Relaxed structures: MgCd3Te4

In MgCd3Te4, a fraction x of the Te atoms was replaced by Se. Every composition used one cell of 8 atoms with 4 of these sites, and the atoms and the lattice relaxed.

MgCd3Te4 (P-43m), relaxed in HSE06 (VASP):
{"group": "P-43m", "cell": {"a": 6.535}, "sites": [["Cd", "3c", 0, 0.5, 0.5], ["Mg", "1a", 0, 0, 0], ["Te", "4e", 0.2471, 0.2471, 0.2471]]}

MgCd3Te4 (P-43m), relaxed in LDA (GPAW):
{"group": "P-43m", "cell": {"a": 6.383}, "sites": [["Cd", "3c", 0, 0.5, 0.5], ["Mg", "1a", 0, 0, 0], ["Te", "4e", 0.249, 0.249, 0.249]]}

MgCd3Te4 (P-43m), relaxed in SCAN (GPAW):
{"group": "P-43m", "cell": {"a": 6.497}, "sites": [["Cd", "3c", 0, 0.5, 0.5], ["Mg", "1a", 0, 0, 0], ["Te", "4e", 0.2482, 0.2482, 0.2482]]}

MgCd3Te4 (P-43m), relaxed in PBEsol+D3(BJ) (SIESTA):
{"group": "P-43m", "cell": {"a": 6.436}, "sites": [["Cd", "3c", 0, 0.5, 0.5], ["Mg", "1a", 0, 0, 0], ["Te", "4e", 0.248, 0.248, 0.248]]}

MgCd3Te3Se (R3m), relaxed in HSE06 (VASP):
{"group": "R3m", "cell": {"a": 9.081, "c": 11.136}, "sites": [["Cd", "9b", 0.0091, 0.5046, 0.9959], ["Mg", "3a", 0, 0, 0.0146], ["Se", "3a", 0, 0, 0.2478], ["Te", "9b", 0.1699, 0.3399, 0.5833]]}

MgCd3Te3Se (R3m), relaxed in PBEsol (VASP):
{"group": "R3m", "cell": {"a": 9.0, "c": 11.062}, "sites": [["Cd", "9b", 0.0082, 0.5041, 0.9955], ["Mg", "3a", 0, 0, 0.0164], ["Se", "3a", 0, 0, 0.2504], ["Te", "9b", 0.1698, 0.3396, 0.5823]]}

MgCd3Te3Se (R3m), relaxed in SCAN (GPAW):
{"group": "R3m", "cell": {"a": 9.029, "c": 11.081}, "sites": [["Cd", "9b", 0.0083, 0.5042, 0.9959], ["Mg", "3a", 0, 0, 0.0153], ["Se", "3a", 0, 0, 0.2488], ["Te", "9b", 0.1694, 0.3388, 0.5827]]}

MgCd3Te2Se2 (Cmm2), relaxed in PBEsol (VASP):
{"group": "Cmm2", "cell": {"a": 8.862, "b": 8.88, "c": 6.247}, "sites": [["Cd", "2b", 0, 0.5, 0.0083], ["Cd", "4c", 0.25, 0.25, 0.4826], ["Mg", "2a", 0, 0, 0.0312], ["Se", "4e", 0, 0.2494, 0.2455], ["Te", "4d", 0.2434, 0, 0.7522]]}

MgCd3Te2Se2 (Cmm2), relaxed in LDA (GPAW):
{"group": "Cmm2", "cell": {"a": 8.73, "b": 8.759, "c": 6.156}, "sites": [["Cd", "2b", 0, 0.5, 0.0076], ["Cd", "4c", 0.25, 0.25, 0.4831], ["Mg", "2a", 0, 0, 0.0315], ["Se", "4e", 0, 0.2505, 0.246], ["Te", "4d", 0.2438, 0, 0.7513]]}

MgCd3Te2Se2 (Cmm2), relaxed in SCAN (GPAW):
{"group": "Cmm2", "cell": {"a": 8.893, "b": 8.897, "c": 6.263}, "sites": [["Cd", "2b", 0, 0.5, 0.0092], ["Cd", "4c", 0.25, 0.25, 0.4834], ["Mg", "2a", 0, 0, 0.029], ["Se", "4e", 0, 0.2479, 0.2451], ["Te", "4d", 0.2443, 0, 0.7524]]}

MgCd3Te2Se2 (Cmm2), relaxed in PBEsol+D3(BJ) (SIESTA):
{"group": "Cmm2", "cell": {"a": 8.811, "b": 8.845, "c": 6.206}, "sites": [["Cd", "2b", 0, 0.5, 0.0053], ["Cd", "4c", 0.25, 0.25, 0.483], ["Mg", "2a", 0, 0, 0.0338], ["Se", "4e", 0, 0.2507, 0.2451], ["Te", "4d", 0.2417, 0, 0.7523]]}

MgCd3TeSe3 (R3m), relaxed in PBEsol (VASP):
{"group": "R3m", "cell": {"a": 8.707, "c": 10.669}, "sites": [["Cd", "9b", 0.0086, 0.5043, 0.9956], ["Mg", "3a", 0, 0, 0.0147], ["Se", "9b", 0.0037, 0.5019, 0.7474], ["Te", "3a", 0, 0, 0.7563]]}

MgCd3TeSe3 (R3m), relaxed in r2SCAN (VASP):
{"group": "R3m", "cell": {"a": 8.759, "c": 10.753}, "sites": [["Cd", "9b", 0.0096, 0.5048, 0.9959], ["Mg", "3a", 0, 0, 0.0133], ["Se", "9b", 0.0062, 0.5031, 0.7476], ["Te", "3a", 0, 0, 0.7563]]}

MgCd3TeSe3 (R3m), relaxed in SCAN (GPAW):
{"group": "R3m", "cell": {"a": 8.726, "c": 10.704}, "sites": [["Cd", "9b", 0.0084, 0.5042, 0.9959], ["Mg", "3a", 0, 0, 0.014], ["Se", "9b", 0.0047, 0.5024, 0.7475], ["Te", "3a", 0, 0, 0.7557]]}

MgCd3Se4 (P-43m), relaxed in LDA (GPAW):
{"group": "P-43m", "cell": {"a": 5.968}, "sites": [["Cd", "3c", 0, 0.5, 0.5], ["Mg", "1a", 0, 0, 0], ["Se", "4e", 0.2462, 0.2462, 0.2462]]}

MgCd3Se4 (P-43m), relaxed in SCAN (GPAW):
{"group": "P-43m", "cell": {"a": 6.066}, "sites": [["Cd", "3c", 0, 0.5, 0.5], ["Mg", "1a", 0, 0, 0], ["Se", "4e", 0.2451, 0.2451, 0.2451]]}
